Relaxed structures: TiMo3S4Se4

In TiMo3S4Se4, every Mo atom was replaced by W or Re. Each began in the structure of TiMo3S4Se4, and the atoms and the lattice relaxed within its symmetry.

TiMo3S4Se4 (P3m1), relaxed in rVV10:
{"group": "P3m1", "cell": {"a": 3.321, "c": 25.389}, "sites": [["Mo", "1b", "1/3", "2/3", 0.3712], ["Mo", "1c", "2/3", "1/3", 0.121], ["Mo", "1c", "2/3", "1/3", 0.6323], ["S", "1b", "1/3", "2/3", 0.0609], ["S", "1b", "1/3", "2/3", 0.6925], ["S", "1c", "2/3", "1/3", 0.311], ["S", "1c", "2/3", "1/3", 0.8119], ["Se", "1b", "1/3", "2/3", 0.1884], ["Se", "1b", "1/3", "2/3", 0.565], ["Se", "1c", "2/3", "1/3", 0.4386], ["Se", "1c", "2/3", "1/3", 0.9378], ["Ti", "1b", "1/3", "2/3", 0.8695]]}

TiW3S4Se4 (P3m1), relaxed in rVV10:
{"group": "P3m1", "cell": {"a": 3.317, "c": 25.491}, "sites": [["S", "1b", "1/3", "2/3", 0.0607], ["S", "1b", "1/3", "2/3", 0.6927], ["S", "1c", "2/3", "1/3", 0.311], ["S", "1c", "2/3", "1/3", 0.812], ["Se", "1b", "1/3", "2/3", 0.1884], ["Se", "1b", "1/3", "2/3", 0.565], ["Se", "1c", "2/3", "1/3", 0.4388], ["Se", "1c", "2/3", "1/3", 0.9375], ["Ti", "1b", "1/3", "2/3", 0.8694], ["W", "1b", "1/3", "2/3", 0.3713], ["W", "1c", "2/3", "1/3", 0.1209], ["W", "1c", "2/3", "1/3", 0.6324]]}

TiRe3S4Se4 (P3m1), unstable to distortion according to a learned potential, relaxed in rVV10:
{"group": "P3m1", "cell": {"a": 3.358, "c": 24.711}, "sites": [["Re", "1b", "1/3", "2/3", 0.37], ["Re", "1c", "2/3", "1/3", 0.1214], ["Re", "1c", "2/3", "1/3", 0.6321], ["S", "1b", "1/3", "2/3", 0.0629], ["S", "1b", "1/3", "2/3", 0.6903], ["S", "1c", "2/3", "1/3", 0.312], ["S", "1c", "2/3", "1/3", 0.8108], ["Se", "1b", "1/3", "2/3", 0.1891], ["Se", "1b", "1/3", "2/3", 0.5629], ["Se", "1c", "2/3", "1/3", 0.4397], ["Se", "1c", "2/3", "1/3", 0.9392], ["Ti", "1b", "1/3", "2/3", 0.8697]]}
